Relaxed structures: PbSn4Se5

Biaxial strain was applied to PbSn4Se5 in the (001) plane. Positive strain is tensile. The atoms and the rest of the lattice relaxed, so that the only stress is the imposed one.

PbSn4Se5 (I4/mmm), relaxed in optB88-vdW (SIESTA):
{"group": "I4/mmm", "cell": {"a": 4.351, "c": 30.761}, "sites": [["Pb", "2a", 0, 0, 0], ["Se", "2b", 0, 0, 0.5], ["Se", "4e", 0, 0, 0.1016], ["Se", "4e", 0, 0, 0.3003], ["Sn", "4e", 0, 0, 0.2003], ["Sn", "4e", 0, 0, 0.3995]]}

PbSn4Se5 (I4/mmm), -1.6% biaxial strain in the (001) plane, relaxed in PBEsol (VASP):
{"group": "I4/mmm", "cell": {"a": 4.159, "c": 29.981}, "sites": [["Pb", "2a", 0, 0, 0], ["Se", "2b", 0, 0, 0.5], ["Se", "4e", 0, 0, 0.1021], ["Se", "4e", 0, 0, 0.3004], ["Sn", "4e", 0, 0, 0.2006], ["Sn", "4e", 0, 0, 0.3996]]}

PbSn4Se5 (I4/mmm), -1.6% biaxial strain in the (001) plane, relaxed in LAK (VASP):
{"group": "I4/mmm", "cell": {"a": 4.315, "c": 31.834}, "sites": [["Pb", "2a", 0, 0, 0], ["Se", "2b", 0, 0, 0.5], ["Se", "4e", 0, 0, 0.1044], ["Se", "4e", 0, 0, 0.3073], ["Sn", "4e", 0, 0, 0.1941], ["Sn", "4e", 0, 0, 0.3969]]}

PbSn4Se5 (I4/mmm), -1.6% biaxial strain in the (001) plane, relaxed in optB88-vdW (SIESTA):
{"group": "I4/mmm", "cell": {"a": 4.281, "c": 30.834}, "sites": [["Pb", "2a", 0, 0, 0], ["Se", "2b", 0, 0, 0.5], ["Se", "4e", 0, 0, 0.1016], ["Se", "4e", 0, 0, 0.3004], ["Sn", "4e", 0, 0, 0.2003], ["Sn", "4e", 0, 0, 0.3996]]}

PbSn4Se5 (I4/mmm), -0.8% biaxial strain in the (001) plane, relaxed in PBEsol (VASP):
{"group": "I4/mmm", "cell": {"a": 4.192, "c": 29.941}, "sites": [["Pb", "2a", 0, 0, 0], ["Se", "2b", 0, 0, 0.5], ["Se", "4e", 0, 0, 0.102], ["Se", "4e", 0, 0, 0.3003], ["Sn", "4e", 0, 0, 0.2006], ["Sn", "4e", 0, 0, 0.3995]]}

PbSn4Se5 (I4/mmm), -0.8% biaxial strain in the (001) plane, relaxed in LAK (VASP):
{"group": "I4/mmm", "cell": {"a": 4.35, "c": 31.761}, "sites": [["Pb", "2a", 0, 0, 0], ["Se", "2b", 0, 0, 0.5], ["Se", "4e", 0, 0, 0.1043], ["Se", "4e", 0, 0, 0.3071], ["Sn", "4e", 0, 0, 0.194], ["Sn", "4e", 0, 0, 0.3968]]}

PbSn4Se5 (I4/mmm), -0.8% biaxial strain in the (001) plane, relaxed in optB88-vdW (SIESTA):
{"group": "I4/mmm", "cell": {"a": 4.316, "c": 30.794}, "sites": [["Pb", "2a", 0, 0, 0], ["Se", "2b", 0, 0, 0.5], ["Se", "4e", 0, 0, 0.1016], ["Se", "4e", 0, 0, 0.3003], ["Sn", "4e", 0, 0, 0.2003], ["Sn", "4e", 0, 0, 0.3995]]}

PbSn4Se5 (I4/mmm), +0.8% biaxial strain in the (001) plane, relaxed in PBEsol (VASP):
{"group": "I4/mmm", "cell": {"a": 4.26, "c": 29.863}, "sites": [["Pb", "2a", 0, 0, 0], ["Se", "2b", 0, 0, 0.5], ["Se", "4e", 0, 0, 0.1019], ["Se", "4e", 0, 0, 0.3003], ["Sn", "4e", 0, 0, 0.2005], ["Sn", "4e", 0, 0, 0.3995]]}

PbSn4Se5 (I4/mmm), +0.8% biaxial strain in the (001) plane, relaxed in LAK (VASP):
{"group": "I4/mmm", "cell": {"a": 4.42, "c": 31.624}, "sites": [["Pb", "2a", 0, 0, 0], ["Se", "2b", 0, 0, 0.5], ["Se", "4e", 0, 0, 0.1041], ["Se", "4e", 0, 0, 0.3069], ["Sn", "4e", 0, 0, 0.1937], ["Sn", "4e", 0, 0, 0.3967]]}

PbSn4Se5 (I4/mmm), +0.8% biaxial strain in the (001) plane, relaxed in optB88-vdW (SIESTA):
{"group": "I4/mmm", "cell": {"a": 4.386, "c": 30.725}, "sites": [["Pb", "2a", 0, 0, 0], ["Se", "2b", 0, 0, 0.5], ["Se", "4e", 0, 0, 0.1015], ["Se", "4e", 0, 0, 0.3003], ["Sn", "4e", 0, 0, 0.2003], ["Sn", "4e", 0, 0, 0.3995]]}

PbSn4Se5 (I4/mmm), +1.6% biaxial strain in the (001) plane, relaxed in PBEsol (VASP):
{"group": "I4/mmm", "cell": {"a": 4.294, "c": 29.825}, "sites": [["Pb", "2a", 0, 0, 0], ["Se", "2b", 0, 0, 0.5], ["Se", "4e", 0, 0, 0.1019], ["Se", "4e", 0, 0, 0.3003], ["Sn", "4e", 0, 0, 0.2005], ["Sn", "4e", 0, 0, 0.3995]]}

PbSn4Se5 (I4/mmm), +1.6% biaxial strain in the (001) plane, relaxed in LAK (VASP):
{"group": "I4/mmm", "cell": {"a": 4.455, "c": 31.553}, "sites": [["Pb", "2a", 0, 0, 0], ["Se", "2b", 0, 0, 0.5], ["Se", "4e", 0, 0, 0.1039], ["Se", "4e", 0, 0, 0.3067], ["Sn", "4e", 0, 0, 0.1936], ["Sn", "4e", 0, 0, 0.3967]]}

PbSn4Se5 (I4/mmm), +1.6% biaxial strain in the (001) plane, relaxed in optB88-vdW (SIESTA):
{"group": "I4/mmm", "cell": {"a": 4.421, "c": 30.683}, "sites": [["Pb", "2a", 0, 0, 0], ["Se", "2b", 0, 0, 0.5], ["Se", "4e", 0, 0, 0.1015], ["Se", "4e", 0, 0, 0.3003], ["Sn", "4e", 0, 0, 0.2002], ["Sn", "4e", 0, 0, 0.3995]]}

PbSn4Se5 (I4/mmm), +1.6% biaxial strain in the (001) plane, other dimensions held, relaxed in PBEsol (VASP):
{"group": "I4/mmm", "cell": {"a": 4.294, "c": 29.902}, "sites": [["Pb", "2a", 0, 0, 0], ["Se", "2b", 0, 0, 0.5], ["Se", "4e", 0, 0, 0.1019], ["Se", "4e", 0, 0, 0.3003], ["Sn", "4e", 0, 0, 0.2005], ["Sn", "4e", 0, 0, 0.3994]]}

PbSn4Se5 (I4/mmm), +1.6% biaxial strain in the (001) plane, other dimensions held, relaxed in LAK (VASP):
{"group": "I4/mmm", "cell": {"a": 4.455, "c": 31.683}, "sites": [["Pb", "2a", 0, 0, 0], ["Se", "2b", 0, 0, 0.5], ["Se", "4e", 0, 0, 0.1042], ["Se", "4e", 0, 0, 0.3069], ["Sn", "4e", 0, 0, 0.1934], ["Sn", "4e", 0, 0, 0.3963]]}

PbSn4Se5 (I4/mmm), +1.6% biaxial strain in the (001) plane, other dimensions held, relaxed in optB88-vdW (SIESTA):
{"group": "I4/mmm", "cell": {"a": 4.421, "c": 30.762}, "sites": [["Pb", "2a", 0, 0, 0], ["Se", "2b", 0, 0, 0.5], ["Se", "4e", 0, 0, 0.1015], ["Se", "4e", 0, 0, 0.3003], ["Sn", "4e", 0, 0, 0.2002], ["Sn", "4e", 0, 0, 0.3994]]}
